Relaxed structures: Co2Pt3Ni4

In Co2Pt3Ni4, one Pt atom in 12 (next to 3 Co, 7 Ni and 2 Pt) was replaced by Mn or Ag. All runs used one cell of 36 atoms, in which the atoms and the lattice relaxed.

Mn substituting for Pt (next to 3 Co, 7 Ni and 2 Pt) in Co2Pt3Ni4 (C2/m), 1 in 12, spin-polarized, relaxed in r2SCAN:
36
Lattice="1.8215 3.5902 -5.6028 1.8215 -3.5902 -5.6028 -11.0179 0 0.0015" pbc="T T T"
Pt -7.379 0 -11.186
Co 0.033 0 -11.19
Ni -1.801 0 -9.357
Ni -5.564 0 -9.345
Pt 1.776 0 -9.294
Ni -5.529 -1.781 -7.462
Pt -1.787 -1.786 -7.48
Ni 1.759 -1.802 -7.454
Mn -7.316 0 -7.501
Ni -5.529 1.781 -7.462
Pt -1.787 1.786 -7.48
Ni 1.759 1.802 -7.454
Ni -3.783 0 -7.449
Ni 0.016 0 -7.44
Co -7.309 -1.795 -5.572
Pt -3.693 -1.79 -5.609
Co -0.066 -1.798 -5.616
Pt -9.16 0 -5.64
Co -5.621 0 -5.65
Co -1.791 0 -5.566
Co -7.309 1.795 -5.572
Pt -3.693 1.79 -5.609
Co -0.066 1.798 -5.616
Ni -1.862 -1.802 -3.762
Ni -7.384 0 -3.782
Ni -1.862 1.802 -3.762
Ni -9.138 -1.786 -3.73
Pt -5.58 -1.802 -3.72
Ni -3.62 0 -3.743
Pt -0.065 0 -3.719
Ni -9.138 1.786 -3.73
Pt -5.58 1.802 -3.72
Pt -9.115 0 -1.871
Ni -5.544 0 -1.863
Ni -1.833 0 -1.847
Co -7.384 0 -0.022

Mn substituting for Pt (next to 3 Co, 7 Ni and 2 Pt) in Co2Pt3Ni4 (C2/m), 1 in 12, spin-polarized, relaxed in PBEsol:
36
Lattice="1.8128 3.5814 -5.5362 1.8128 -3.5814 -5.5362 -10.922 0 0.0157" pbc="T T T"
Co 0.043 0 -11.055
Pt -7.296 0 -11.047
Ni -5.505 0 -9.219
Ni -1.783 0 -9.244
Pt 1.775 0 -9.186
Pt -1.763 -1.785 -7.379
Ni 1.783 -1.793 -7.36
Mn -7.246 0 -7.395
Ni -3.712 0 -7.354
Pt -1.763 1.785 -7.379
Ni 1.783 1.793 -7.36
Ni -5.491 -1.755 -7.348
Ni 0.014 0 -7.342
Ni -5.491 1.755 -7.348
Pt -9.067 0 -5.554
Co -5.564 0 -5.565
Co -7.241 -1.787 -5.515
Pt -3.659 -1.784 -5.533
Co -0.049 -1.79 -5.541
Co -1.774 0 -5.51
Co -7.241 1.787 -5.515
Pt -3.659 1.784 -5.533
Co -0.049 1.79 -5.541
Ni -9.055 -1.791 -3.674
Pt -5.537 -1.793 -3.675
Ni -1.833 -1.798 -3.72
Ni -7.305 0 -3.721
Ni -3.595 0 -3.694
Pt -0.063 0 -3.683
Ni -9.055 1.791 -3.674
Pt -5.537 1.793 -3.675
Ni -1.833 1.798 -3.72
Pt -9.032 0 -1.833
Ni -5.504 0 -1.821
Ni -1.814 0 -1.816
Co -7.322 0 -0.012

Ag substituting for Pt (next to 3 Co, 7 Ni and 2 Pt) in Co2Pt3Ni4 (C2/m), 1 in 12, spin-polarized, relaxed in r2SCAN:
36
Lattice="1.8206 3.5947 -5.6218 1.8206 -3.5947 -5.6218 -11.0404 0 -0.0075" pbc="T T T"
Pt -7.394 0 -11.232
Co 0.022 0 -11.228
Ni -5.552 0 -9.427
Ni -1.81 0 -9.382
Pt 1.738 0 -9.361
Ni -5.506 -1.83 -7.465
Pt -1.802 -1.797 -7.512
Ni 1.721 -1.814 -7.484
Ag -7.318 0 -7.54
Ni -3.787 0 -7.485
Ni 0.003 0 -7.471
Ni -5.506 1.83 -7.465
Pt -1.802 1.797 -7.512
Ni 1.721 1.814 -7.484
Co -7.322 -1.805 -5.589
Pt -3.694 -1.798 -5.622
Co -0.079 -1.801 -5.643
Co -5.573 0 -5.622
Co -1.799 0 -5.604
Pt 1.811 0 -5.639
Co -7.322 1.805 -5.589
Pt -3.694 1.798 -5.622
Co -0.079 1.801 -5.643
Ni -9.159 -1.773 -3.791
Ni -1.878 -1.797 -3.778
Ni -7.405 0 -3.794
Ni -3.631 0 -3.769
Ni -9.159 1.773 -3.791
Ni -1.878 1.797 -3.778
Pt -5.594 -1.797 -3.734
Pt -0.077 0 -3.735
Pt -5.594 1.797 -3.734
Pt -9.149 0 -1.895
Ni -5.567 0 -1.862
Ni -1.829 0 -1.843
Co -7.418 0 -0.018

Ag substituting for Pt (next to 3 Co, 7 Ni and 2 Pt) in Co2Pt3Ni4 (C2/m), 1 in 12, spin-polarized, relaxed in PBEsol:
36
Lattice="1.8149 3.5831 -5.5581 1.8149 -3.5831 -5.5581 -10.9726 0 0.0033" pbc="T T T"
Pt -7.346 0 -11.1
Co 0.03 0 -11.1
Ni -5.504 0 -9.328
Ni -1.801 0 -9.275
Pt 1.732 0 -9.259
Ni -5.47 -1.827 -7.371
Pt -1.782 -1.788 -7.413
Ni 1.731 -1.807 -7.394
Ag -7.258 0 -7.442
Ni -3.744 0 -7.386
Ni 0.002 0 -7.376
Ni -5.47 1.827 -7.371
Pt -1.782 1.788 -7.413
Ni 1.731 1.807 -7.394
Pt -3.669 -1.794 -5.553
Co -0.07 -1.793 -5.571
Pt 1.814 0 -5.572
Pt -3.669 1.794 -5.553
Co -0.07 1.793 -5.571
Co -7.277 -1.804 -5.521
Co -5.531 0 -5.547
Co -1.79 0 -5.541
Co -7.277 1.804 -5.521
Ni -9.107 -1.769 -3.739
Pt -5.558 -1.791 -3.692
Ni -1.857 -1.79 -3.737
Ni -7.344 0 -3.748
Ni -3.621 0 -3.723
Pt -0.074 0 -3.701
Ni -9.107 1.769 -3.739
Pt -5.558 1.791 -3.692
Ni -1.857 1.79 -3.737
Pt -9.09 0 -1.852
Ni -5.52 0 -1.832
Ni -1.824 0 -1.821
Co -7.369 0 -0.008
